Relaxed structures: RuCo6

The amount of Al in RuCo6 was varied, by putting it in place of one Co atom (next to 10 Co and 2 Ru) in cells of 28, 14 and 7 atoms. In each cell the atoms and the lattice relaxed.

Al substituting for Co (next to 10 Co and 2 Ru) in RuCo6 (C2/m), 4.17% Al, spin-polarized, relaxed in PBEsol:
28
Lattice="-0.7836 3.5125 5.4976 -0.7836 -3.5125 5.4976 7.868 0 0.0045" pbc="T T T"
Ru 0.018 0 0.016
Co 5.545 0 0.783
Al 3.122 0 1.63
Co 0.744 0 2.389
Co 2.33 -1.796 3.144
Co 6.271 0 3.106
Co 2.33 1.796 3.144
Co 0.02 -1.755 3.891
Co 3.979 0 3.944
Co 0.02 1.755 3.891
Co 5.507 -1.759 4.706
Co 1.571 0 4.673
Co 5.507 1.759 4.706
Ru 3.164 -1.734 5.481
Ru -0.783 0 5.487
Ru 3.164 1.734 5.481
Co 0.776 -1.721 6.281
Co 4.741 0 6.296
Co 0.776 1.721 6.281
Co 6.284 -1.756 7.11
Co 2.355 0 7.105
Co 6.284 1.756 7.11
Co 3.981 -1.715 7.89
Co 0.005 0 7.871
Co 3.981 1.715 7.89
Co 5.497 0 8.628
Co 3.163 0 9.404
Co 0.776 0 10.157

Al substituting for Co (next to 10 Co and 2 Ru) in RuCo6 (C2/m), 8.33% Al, spin-polarized, relaxed in PBEsol:
14
Lattice="3.9351 1.7621 -0.0031 -0.7947 3.5318 5.5188 -0.7906 -3.5259 5.5156" pbc="T T T"
Co 0.769 0.046 2.408
Co 2.327 1.797 3.146
Co 0.039 -1.766 3.949
Co 0.002 1.776 3.925
Co 1.57 0.001 4.693
Co 1.561 3.527 4.676
Ru -0.758 -3.498 5.502
Ru -0.777 -0.026 5.494
Co 0.784 -1.728 6.3
Co 0.789 1.73 6.284
Co 2.344 0.007 7.127
Al 2.328 3.525 7.142
Co 0.021 -0.039 7.911
Co 1.517 1.733 8.663

Al substituting for Co (next to 10 Co and 2 Ru) in RuCo6 (C2/m), 16.7% Al, spin-polarized, relaxed in PBEsol (doubtful):
7
Lattice="0 -3.547 0 -3.943 1.7735 0.0138 0.8079 0 -5.5571" pbc="T T T"
Co -1.555 0 -4.787
Al -0.006 -1.773 -3.915
Co -2.35 -1.773 -3.122
Co -0.852 0 -2.361
Co -3.123 0 -1.553
Co -1.57 -1.773 -0.848
Ru -3.892 -1.773 -0.03
